Relaxed structures: Ga2AlSbAs2

Films of Ga2AlSbAs2 with (100) faces were cut to different thicknesses. Each has the bulk's composition, and bare surfaces. Indices refer to the conventional cell of the ordered crystal (I-4m2). The in-plane lattice was held at the bulk's, and all atoms relaxed.

The (100) surface of Ga2AlSbAs2 (I-4m2), 4.1 Å film, relaxed in r2SCAN (VASP):
12
Lattice="17.4027 0 0 0 4.1301 0 0 0 15.0618" pbc="T T F"
Sb 4.73 0 5.753
As 15.998 0 6.289
As 10.417 0 6.797
Ga 5.693 2.065 7.015
Al 17.064 2.065 7.053
Ga 2.657 0 7.335
Ga 11.358 2.065 7.727
Al 8.363 0 8.009
Ga 14.394 0 8.047
As 1.716 2.065 8.265
As 7.296 2.065 8.773
Sb 13.431 2.065 9.309

The (100) surface of Ga2AlSbAs2 (I-4m2), 4.1 Å film, relaxed in PBEsol (VASP):
12
Lattice="17.359 0 0 0 4.1268 0 0 0 15.0618" pbc="T T F"
Sb 4.713 0 6.093
As 16.102 0 6.077
As 10.269 0 6.566
Al 17.054 2.063 7.021
Ga 5.696 2.063 7.335
Ga 11.262 2.063 7.462
Ga 2.583 0 7.6
Ga 14.376 0 7.727
Al 8.374 0 8.041
As 1.59 2.063 8.496
As 7.423 2.063 8.985
Sb 13.392 2.063 8.969

The (100) surface of Ga2AlSbAs2 (I-4m2), 6.2 Å film, relaxed in r2SCAN (VASP):
18
Lattice="17.4027 0 0 0 4.1301 0 0 0 17.1236" pbc="T T F"
Sb 4.3 0 6.135
As 10.012 0 6.338
As 16.074 0 6.313
Ga 5.666 2.065 6.896
Ga 11.23 2.065 6.88
Al 17.247 2.065 6.904
Ga 3.09 0 8.562
Al 8.875 0 8.562
Ga 14.954 0 8.562
As 1.647 2.065 8.562
As 7.462 2.065 8.562
Sb 13.293 2.065 8.562
Ga 5.666 2.065 10.227
Ga 11.23 2.065 10.244
Al 17.247 2.065 10.22
As 10.012 0 10.785
As 16.074 0 10.81
Sb 4.3 0 10.989

The (100) surface of Ga2AlSbAs2 (I-4m2), 6.2 Å film, relaxed in PBEsol (VASP):
18
Lattice="17.359 0 0 0 4.1268 0 0 0 17.1236" pbc="T T F"
Sb 4.283 0 6.134
As 9.984 0 6.324
As 16.01 0 6.303
Ga 5.645 2.063 6.913
Ga 11.196 2.063 6.902
Al 17.192 2.063 6.924
Ga 3.108 0 8.562
Al 8.88 0 8.562
Ga 14.933 0 8.562
As 1.664 2.063 8.562
As 7.456 2.063 8.562
Sb 13.27 2.063 8.562
Ga 5.645 2.063 10.211
Ga 11.196 2.063 10.222
Al 17.192 2.063 10.2
As 9.984 0 10.799
As 16.01 0 10.821
Sb 4.283 0 10.989

The (100) surface of Ga2AlSbAs2 (I-4m2), 8.2 Å film, relaxed in r2SCAN (VASP):
24
Lattice="17.4027 0 0 0 4.1301 0 0 0 19.1854" pbc="T T F"
Sb 4.357 0 6.209
As 16.156 0 6.225
As 9.87 0 6.308
Ga 11.072 2.065 6.873
Al 17.235 2.065 6.984
Ga 5.635 2.065 7.13
Ga 14.799 0 8.286
Sb 13.185 2.065 8.423
Ga 2.999 0 8.515
Al 8.798 0 8.526
As 1.589 2.065 8.657
As 7.423 2.065 8.76
As 16.125 0 10.425
As 10.29 0 10.528
Al 0.096 2.065 10.659
Ga 11.7 2.065 10.671
Sb 4.483 0 10.763
Ga 6.098 2.065 10.9
Ga 14.336 0 12.056
Al 8.534 0 12.201
Ga 2.37 0 12.313
As 1.168 2.065 12.877
As 7.455 2.065 12.961
Sb 13.059 2.065 12.976

The (100) surface of Ga2AlSbAs2 (I-4m2), 8.2 Å film, relaxed in PBEsol (VASP):
24
Lattice="17.359 0 0 0 4.1268 0 0 0 19.1854" pbc="T T F"
Sb 4.352 0 6.203
As 16.097 0 6.206
As 9.84 0 6.296
Ga 11.035 2.063 6.9
Al 17.17 2.063 7.013
Ga 5.616 2.063 7.15
Ga 14.763 0 8.278
Sb 13.154 2.063 8.437
Ga 3.006 0 8.505
Al 8.789 0 8.528
As 1.602 2.063 8.659
As 7.41 2.063 8.778
As 16.089 0 10.407
As 10.282 0 10.526
Sb 4.474 0 10.748
Al 0.109 2.063 10.658
Ga 11.685 2.063 10.681
Ga 6.084 2.063 10.908
Ga 14.295 0 12.036
Al 8.49 0 12.173
Ga 2.355 0 12.285
As 1.161 2.063 12.889
As 7.417 2.063 12.979
Sb 13.032 2.063 12.982
